Relaxed structures: Ta3W5C3N5

One point defect at a time was put into Ta3W5C3N5: C vacancy (next to 3 Ta and 2 W); N vacancy (site 4 of 5). The perfect cell has 32 atoms. Its lattice was held, and the atoms relaxed.

A neutral C vacancy (next to 3 Ta and 2 W) in Ta3W5C3N5 (Pm), 32-atom cell, relaxed in r2SCAN:
31
Lattice="0 6.6713 0 -7.3609 0 -1.7281 -0.1285 3.3357 7.971" pbc="T T T"
Ta -6.59 3.328 -0.801
Ta -6.59 6.679 -0.801
N -2.976 1.668 -0.669
N -2.862 5.003 -0.592
N -5.96 1.668 0.139
N -5.95 5.003 0.12
W -2.028 3.289 0.454
W -2.028 6.718 0.454
W -4.045 1.668 1.096
W -4.048 5.003 1.075
C -1.025 3.287 2.211
N -4.72 3.364 2.22
N -4.72 6.643 2.22
C -1.025 6.72 2.211
C -6.843 5.003 3.01
W -0.398 5.003 3.026
Ta -2.916 3.432 3.246
Ta -2.916 6.575 3.246
C -6.682 8.339 3.236
W -0.481 1.668 3.267
W -5.808 3.46 3.863
W -5.808 6.547 3.863
C -2.179 8.339 4.38
W -4.202 5.003 5.491
W -3.829 8.339 5.472
N -5.073 3.214 5.831
N -5.073 6.793 5.831
Ta -1.33 5.003 5.939
Ta -1.045 8.339 6.207
N -0.489 3.473 7.015
N -0.489 6.534 7.015

A neutral C vacancy (next to 3 Ta and 2 W) in Ta3W5C3N5 (Pm), 32-atom cell, relaxed in PBEsol:
31
Lattice="0 6.5569 0 -7.3909 0 -1.7505 -0.1007 3.2785 7.9541" pbc="T T T"
Ta -6.604 3.249 -0.819
Ta -6.604 6.587 -0.819
N -2.992 1.639 -0.692
N -2.855 4.918 -0.601
N -5.979 4.918 0.127
N -5.987 1.639 0.223
W -2.01 3.235 0.397
W -2.01 6.6 0.397
W -4.092 4.918 1.034
W -4.08 1.639 1.065
C -1.042 3.232 2.164
N -4.729 3.31 2.206
N -4.729 6.526 2.206
C -1.042 6.603 2.164
C -6.867 4.918 2.979
W -0.387 4.918 3.016
W -0.468 1.639 3.235
Ta -2.921 3.363 3.219
Ta -2.921 6.473 3.219
C -6.696 8.196 3.165
W -5.839 3.386 3.856
W -5.839 6.45 3.856
C -2.156 8.196 4.366
W -4.228 4.918 5.483
W -3.788 8.196 5.473
N -5.074 3.133 5.801
N -5.074 6.702 5.801
Ta -1.324 4.918 5.945
Ta -1.011 8.196 6.197
N -0.41 3.431 7.02
N -0.41 6.404 7.02

A neutral N vacancy (site 4 of 5) in Ta3W5C3N5 (Pm), 32-atom cell, relaxed in r2SCAN:
31
Lattice="0 6.6713 0 -7.3609 0 -1.7281 -0.1285 3.3357 7.971" pbc="T T T"
Ta -6.645 3.336 -0.886
Ta -6.644 6.671 -0.902
N -3.425 1.613 -0.229
N -3.425 5.058 -0.229
N -6.035 1.649 -0.021
N -6.035 5.023 -0.021
W -2.264 6.671 0.072
W -2.462 3.336 0.275
W -4.606 1.739 1.402
W -4.606 4.932 1.402
C -1.127 6.671 1.899
C -1.11 3.336 1.96
N -4.601 3.336 2.582
W -0.387 1.653 3.038
W -0.387 5.019 3.038
C -6.424 5.089 2.952
C -6.424 8.254 2.952
Ta -2.838 6.671 3.104
Ta -2.732 3.336 3.261
W -5.469 6.671 3.836
W -5.851 3.336 4.106
C -2.104 5.075 4.339
C -2.104 8.268 4.339
W -3.653 4.986 5.655
W -3.653 8.357 5.655
N -4.973 6.671 5.804
N -4.966 3.336 5.927
Ta -0.779 5.035 5.987
Ta -0.779 8.308 5.987
N -0.483 3.336 7.047
N -0.57 6.671 7.127

A neutral N vacancy (site 4 of 5) in Ta3W5C3N5 (Pm), 32-atom cell, relaxed in PBEsol:
31
Lattice="0 6.5569 0 -7.3909 0 -1.7505 -0.1007 3.2785 7.9541" pbc="T T T"
Ta -6.708 3.278 -0.97
Ta -6.669 6.557 -0.922
N -3.455 1.576 -0.241
N -3.455 4.981 -0.241
N -6.039 1.649 -0.022
N -6.039 4.908 -0.022
W -2.231 6.557 0.041
W -2.446 3.278 0.244
W -4.635 1.65 1.391
W -4.635 4.907 1.391
C -1.126 3.278 1.947
C -1.137 6.557 1.868
N -4.658 3.278 2.518
C -6.423 5.013 2.917
C -6.423 8.101 2.917
W -0.366 1.624 3.023
W -0.366 4.933 3.023
Ta -2.821 6.557 3.104
Ta -2.77 3.278 3.228
W -5.463 6.557 3.871
W -5.823 3.278 4.111
C -2.081 4.975 4.32
C -2.081 8.139 4.32
W -3.637 4.905 5.641
W -3.637 8.209 5.641
N -4.96 6.557 5.825
N -4.943 3.278 5.924
Ta -0.747 4.96 5.949
Ta -0.747 8.154 5.949
N -0.422 3.278 7.01
N -0.645 6.557 7.134
